Fe5Hg3Ge2 (Cmcm)

The starting structure is that of Ni5Ga3Ge2 (Cmcm), with Ni replaced by Fe, and Ga replaced by Hg.

VASP relaxed the atoms and the lattice in PBE, with PBE PAW potentials (Fe_pv, Ge_d, Hg), a 520 eV cutoff, Gaussian smearing of 0.1 eV and 7×7×2 k-points along the computed cell's own vectors. The spins are collinear and spin–orbit coupling is left out, so no moment has an orbital part. An atom's moment is the part within a sphere round it, so the atoms' moments needn't add up to the cell's. In a test, such moments on V to Ni lay typically 0.2 to 0.4 μB from measured ordered moments. In a test, a search of spin orders like the one below ended with antiparallel spins for three in four known antiferromagnets, and with parallel ones for seven in eight ferromagnets.

Computing times, on virtual CPUs of a shared Intel Xeon server
Method | k-points | Work | Runs | Total CPU time
PBE (VASP) | 7×7×2 | 1 cell of 20 atoms, relaxed | 5 | 30 h
A total includes any relaxation, mostly from another method's geometry, and further runs for band edges, spin states, other properties or references, whose cells and meshes can differ.

The PBE formation energy is against the pure elements, each relaxed by the same method, and has no fitted corrections. In a test on known compounds, such values lay typically 0.05 eV per atom from measured enthalpies, and over 0.18 in one case of ten.

The crystal is orthorhombic, Cmcm (No. 63), with a = 4.110 Å, b = 12.324 Å, c = 12.730 Å. These and the sites are of the conventional cell, and the computed one has 20 atoms.

Element | Site | Position | Spin moment in PBE (μB)
Fe | 8f | 0, 0.3474, 0.1552 | 2.42
Fe | 8f | 0, 0.0344, 0.6554 | 2.46
Fe | 4c | 0, 0.1594, 1/4 | 2.15
Ge | 4c | 0, 0.2231, 3/4 | −0.09
Ge | 4c | 0, 0.5398, 1/4 | −0.08
Hg | 8f | 0, 0.1680, 0.0305 | −0.03
Hg | 4b | 0, 1/2, 0 | −0.03

Property | Method and value
Net spin moment of the 20-atom cell | PBE gives 23.16 μB
Formation energy | PBE gives 0.148 eV/atom
Volume | PBE gives 16.12 Å³ per atom

In PBE the state given has parallel spins, and no gap or one of under 0.1 eV. Its spins started with sizes of 3 μB on Fe. The crystal was first relaxed from a start with parallel spins, and two other patterns of signs were then tried at that geometry. The first state is the one given. The nearest other had antiparallel spins that cancel, and lay 2 meV per atom of Fe above it. So small a difference leaves the true order open. The relaxation kept the symmetry of the atoms and their starting spins. Any distortions of under 0.02 Å were then averaged out.

As the formation energy is positive, the crystal is unstable against its elements in this method.